Relaxed structures: Y3Rh2AuZn3

One point defect at a time was put into Y3Rh2AuZn3: Zn vacancy; Rh vacancy. The perfect cell has 27 atoms. Its lattice was held, and the atoms relaxed.

Y3Rh2AuZn3 (P31m), relaxed in r2SCAN (VASP):
{"group": "P31m", "cell": {"a": 7.228, "c": 3.853}, "sites": [["Au", "1a", 0, 0, 0.9995], ["Rh", "2b", "1/3", "2/3", 0.5005], ["Y", "3c", 0, 0.411, 0], ["Zn", "3c", 0, 0.7374, 0.4998]]}

Y3Rh2AuZn3 (P31m), relaxed in PBEsol (VASP):
{"group": "P31m", "cell": {"a": 7.172, "c": 3.803}, "sites": [["Au", "1a", 0, 0, 0.9993], ["Rh", "2b", "1/3", "2/3", 0.5007], ["Y", "3c", 0, 0.4111, 0.0002], ["Zn", "3c", 0, 0.7374, 0.4996]]}

A neutral Zn vacancy in Y3Rh2AuZn3 (P31m), 27-atom cell, relaxed in r2SCAN (VASP):
26
Lattice="7.2278 0 3.853 -3.6139 6.2595 3.853 -3.6139 -6.2595 3.853" pbc="T T T"
Y 2.997 0 3.797
Y -1.503 -2.565 3.856
Au 0.002 0 3.855
Y -1.503 2.565 3.856
Rh 3.619 -2.08 5.747
Zn 5.367 0 5.738
Rh 3.619 2.08 5.747
Zn -2.705 -4.616 5.785
Rh -0.114 -4.08 5.8
Rh -3.61 -2.08 5.799
Zn 0.964 -1.621 5.776
Zn -1.865 0 5.817
Zn 0.964 1.621 5.776
Rh -3.61 2.08 5.799
Rh -0.114 4.08 5.8
Zn -2.705 4.616 5.785
Y 2.131 -3.699 7.679
Y -1.492 -2.553 7.734
Au -7.175 0 7.667
Au 0.032 0 7.737
Y 3.008 0 7.708
Y -1.492 2.553 7.734
Y 2.131 3.699 7.679
Y -4.209 0 7.764
Zn 0.966 -1.644 9.624
Zn 0.966 1.644 9.624

A neutral Zn vacancy in Y3Rh2AuZn3 (P31m), 27-atom cell, relaxed in PBEsol (VASP):
26
Lattice="7.1722 0 3.803 -3.5861 6.2113 3.803 -3.5861 -6.2113 3.803" pbc="T T T"
Y 2.987 0 3.744
Y -1.485 -2.54 3.806
Au 0.02 0 3.8
Y -1.485 2.54 3.806
Zn -2.683 -4.586 5.69
Rh -0.096 -4.059 5.719
Rh -3.577 -2.065 5.72
Rh 3.587 -2.051 5.678
Zn 0.943 -1.595 5.722
Zn -1.84 0 5.731
Zn 5.332 0 5.673
Zn 0.943 1.595 5.722
Rh -3.577 2.065 5.72
Rh 3.587 2.051 5.678
Rh -0.096 4.059 5.719
Zn -2.683 4.586 5.69
Y 2.116 -3.67 7.579
Y -1.485 -2.552 7.632
Y 2.969 0 7.615
Y -1.485 2.552 7.632
Y 2.116 3.67 7.579
Y -4.176 0 7.653
Au -0.004 0 7.679
Zn 0.961 -1.652 9.503
Zn 0.961 1.652 9.503
Au 0.037 0 11.342

A neutral Rh vacancy in Y3Rh2AuZn3 (P31m), 27-atom cell, relaxed in r2SCAN (VASP):
{"group": "R3", "cell": {"a": 12.519, "c": 11.559}, "sites": [["Au", "9b", 0.0001, 0.6655, 0.9998], ["Rh", "3a", 0, 0, 0.1674], ["Rh", "3a", 0, 0, 0.8333], ["Rh", "9b", 0.0013, 0.3359, 0.1667], ["Y", "9b", 0.1942, 0.4702, 0.3344], ["Y", "9b", 0.1946, 0.4689, 0.9973], ["Y", "9b", 0.1952, 0.4694, 0.6683], ["Zn", "9b", 0.0799, 0.5765, 0.1667], ["Zn", "9b", 0.0853, 0.578, 0.8328], ["Zn", "9b", 0.0874, 0.8425, 0.8338]]}

A neutral Rh vacancy in Y3Rh2AuZn3 (P31m), 27-atom cell, relaxed in PBEsol (VASP):
{"group": "R3", "cell": {"a": 12.423, "c": 11.409}, "sites": [["Au", "9b", 0.0004, 0.6656, 0.6665], ["Rh", "3a", 0, 0, 0.5002], ["Rh", "3a", 0, 0, 0.8338], ["Rh", "9b", 0.001, 0.3321, 0.1668], ["Y", "9b", 0.1945, 0.4702, 0.0013], ["Y", "9b", 0.1947, 0.4692, 0.6642], ["Y", "9b", 0.1953, 0.4695, 0.3346], ["Zn", "9b", 0.0808, 0.5765, 0.8336], ["Zn", "9b", 0.0857, 0.5782, 0.4992], ["Zn", "9b", 0.0875, 0.8421, 0.5002]]}
